Crystal record: HfPt3Se8 (C2/m)

The starting structure is that of PtSe2 (P-3m1), with 1/4 of the Pt replaced by Hf in one ordered arrangement.

Method
The geometry is from PBE+D3(BJ) (420 eV cutoff) under symmetry constraints. Values from r2SCAN+rVV10 follow a separate relaxation.

Computing times, on virtual CPUs of a shared Intel Xeon (Granite Rapids) server
Method | k-points | One run
PBE+D3(BJ) | 5×5×5 | 3.5 min on 1 CPU
r2SCAN+rVV10 | 5×5×5 | 2.9 min on 2 CPUs
One run is the wall time to compute the 12-atom cell from scratch, at fixed geometry with those k-points, plus any analysis of its bands, orbitals and charges, which differs between methods.

Spin-orbit coupling is left out of the properties listed below, though the crystal holds Pt.

Structure
The crystal is monoclinic (C2/m). Its primitive cell in POSCAR format:
HfPt3Se8
1.0
5.5593 -3.6969 -0.0105
5.5593 3.6969 -0.0105
-0.0127 0 6.3732
Se Hf Pt
8 1 3
Direct
0.1295 0.6059 0.1737
0.1318 0.1318 0.3511
0.6059 0.1295 0.1737
0.6192 0.6192 0.3344
0.8682 0.8682 0.6489
0.8705 0.3941 0.8263
0.3808 0.3808 0.6656
0.3941 0.8705 0.8263
0 0 0
0.5 0.5 0
0.7508 0.2492 0.5
0.2492 0.7508 0.5

Properties
Property | Method and value
Band gap (eV) | PBE+D3(BJ) gives 0.00, r2SCAN+rVV10 gives 0.74
Formation energy (eV/atom) | PBE+D3(BJ) gives −0.533
Volume per atom (Å³) | PBE+D3(BJ) gives 21.83, r2SCAN+rVV10 gives 23.07
Bulk modulus (GPa) | PBE+D3(BJ) gives 40, r2SCAN+rVV10 gives 36
Shear modulus (GPa) | PBE+D3(BJ) gives 22, r2SCAN+rVV10 gives 19
Highest TO phonon at Γ (cm⁻¹) | PBE+D3(BJ) gives 222

It has no band gap in PBE+D3(BJ). The tight-binding model GFN1-xTB has no result, as it relaxes the crystal to another structure.

Stability
At 0 K, PBE+D3(BJ) finds it unstable, with imaginary vibration at the zone centre (down to 66i cm⁻¹).